Crystal record: TlInClBr (P4mm)

The starting structure is that of TlBr (Pm-3m), with 1/2 of the Br replaced by Cl and 1/2 of the Tl replaced by In in one ordered arrangement.

We optimised the atoms and lattice with plane-wave PBE in our DFT code, keeping the symmetry. We then ran G0W0@PBE (ABINIT) and SCAN (GPAW) on the result. For comparison we relaxed it with the machine-learned potential PET-OMat-S.

A machine-learned potential finds that this structure, once disturbed, distorts and gains at least 19 meV per atom. The G0W0@PBE k-mesh misses a band edge, which was reached by a step of 0.54 eV along the PBE bands. Spin-orbit coupling is left out of the properties listed below, though the crystal holds Tl. The formation energy's elemental references include the Br2 molecule. A review of the runs doubts the band gap from G0W0@PBE (ABINIT), as the step to a band edge, which was taken from another method's bands, may not hold here.

The crystal is tetragonal (P4mm). Its primitive cell in fractional coordinates:
a, b, c = 3.97, 3.97, 8.018 Å; α, β, γ = 90°, 90°, 90°
Cl 0.5 0.5 0.2304
Br 0.5 0.5 0.7294
In 0 0 0.5099
Tl 0 0 0.0303

At 0 K, PBE finds a vibration that is very soft or unstable.

Property | Method and value
Band gap (eV) | PBE gives 1.73, G0W0@PBE gives 2.80, SCAN gives 2.07
Formation energy (eV/atom) | PBE gives −0.853, PET-OMat-S gives −0.936
Volume per atom (Å³) | PBE gives 31.60, PET-OMat-S gives 31.64
Harmonic-mean hole mass (m_e) | PBE gives 0.44
Mean electronic permittivity | PBE gives 5.77
Highest TO phonon at Γ (cm⁻¹) | PBE gives 126, PET-OMat-S gives 126

In PBE the gap is nearly direct; the valence edge is mainly Cl p, In s and Br p; the conduction edge is mainly In p and Tl p. Local-orbital LDA in the program CP2K disagrees on the volume per atom, giving 26.88 Å³.

Computing times, on virtual CPUs of a shared Intel Xeon (Granite Rapids) server
Method | k-points | One run
PBE (our DFT code) | 7×7×3 | 22 s on 1 CPU
SCAN (GPAW) | 7×7×3 | not given
PBE0 (our DFT code) | 4×4×2 | 70 s on 1 CPU
G0W0@PBE (ABINIT) | 3×3×2 | not given
PET-OMat-S | n/a | under 1 s on 1 CPU
One run is the wall time to compute the 4-atom cell from scratch, at fixed geometry with those k-points, plus any analysis of its bands, orbitals and charges, which differs between methods.